Relaxed structures: AgGaSTe

In AgGaSTe, every Ga atom was replaced by Al or In. Each began in the structure of AgGaSTe, and the atoms and the lattice relaxed within its symmetry.

AgGaSTe (I212121), relaxed in rev-vdW-DF2 (CP2K):
{"group": "I2_12_12_1", "cell": {"a": 5.837, "b": 6.361, "c": 11.323}, "sites": [["Ag", "4c", 0, 0.25, 0.5867], ["Ga", "4c", 0, 0.25, 0.1187], ["S", "4b", 0.25, 0.4498, 0], ["Te", "4a", 0.2461, 0, 0.75]]}

AgAlSTe (I212121), relaxed in r2SCAN (our DFT code):
{"group": "I2_12_12_1", "cell": {"a": 5.894, "b": 6.285, "c": 11.073}, "sites": [["Ag", "4c", 0, 0.25, 0.5966], ["Al", "4c", 0, 0.25, 0.1114], ["S", "4b", 0.25, 0.4446, 0], ["Te", "4a", 0.237, 0, 0.25]]}

AgAlSTe (I212121), relaxed in rev-vdW-DF2 (CP2K):
{"group": "I2_12_12_1", "cell": {"a": 5.871, "b": 6.365, "c": 11.084}, "sites": [["Ag", "4c", 0, 0.25, 0.5894], ["Al", "4c", 0, 0.25, 0.1143], ["S", "4b", 0.25, 0.4426, 0], ["Te", "4a", 0.2437, 0, 0.25]]}

AgInSTe (I212121), relaxed in r2SCAN (our DFT code):
{"group": "I2_12_12_1", "cell": {"a": 6.08, "b": 6.33, "c": 12.035}, "sites": [["Ag", "4c", 0, 0.25, 0.5955], ["In", "4c", 0, 0.25, 0.118], ["S", "4b", 0.25, 0.4754, 0], ["Te", "4a", 0.2307, 0, 0.75]]}

AgInSTe (I212121), relaxed in rev-vdW-DF2 (CP2K):
{"group": "I2_12_12_1", "cell": {"a": 6.086, "b": 6.391, "c": 12.158}, "sites": [["Ag", "4c", 0, 0.25, 0.5913], ["In", "4c", 0, 0.25, 0.1203], ["S", "4b", 0.25, 0.4765, 0], ["Te", "4a", 0.2231, 0, 0.75]]}

AgAlSTe (I212121), held on the lattice of AgGaSTe, relaxed in r2SCAN (our DFT code):
{"group": "I2_12_12_1", "cell": {"a": 5.863, "b": 6.287, "c": 11.164}, "sites": [["Ag", "4c", 0, 0.25, 0.5965], ["Al", "4c", 0, 0.25, 0.1118], ["S", "4b", 0.25, 0.4445, 0], ["Te", "4a", 0.2374, 0, 0.25]]}

AgAlSTe (I212121), held on the lattice of AgGaSTe, relaxed in PBEsol (our DFT code):
{"group": "I2_12_12_1", "cell": {"a": 5.778, "b": 6.145, "c": 11.257}, "sites": [["Ag", "4c", 0, 0.25, 0.596], ["Al", "4c", 0, 0.25, 0.1124], ["S", "4b", 0.25, 0.4532, 0], ["Te", "4a", 0.2444, 0, 0.25]]}

AgAlSTe (I212121), held on the lattice of AgGaSTe, relaxed in rev-vdW-DF2 (CP2K):
{"group": "I2_12_12_1", "cell": {"a": 5.838, "b": 6.361, "c": 11.323}, "sites": [["Ag", "4c", 0, 0.25, 0.5911], ["Al", "4c", 0, 0.25, 0.1143], ["S", "4b", 0.25, 0.4425, 0], ["Te", "4a", 0.2432, 0, 0.25]]}
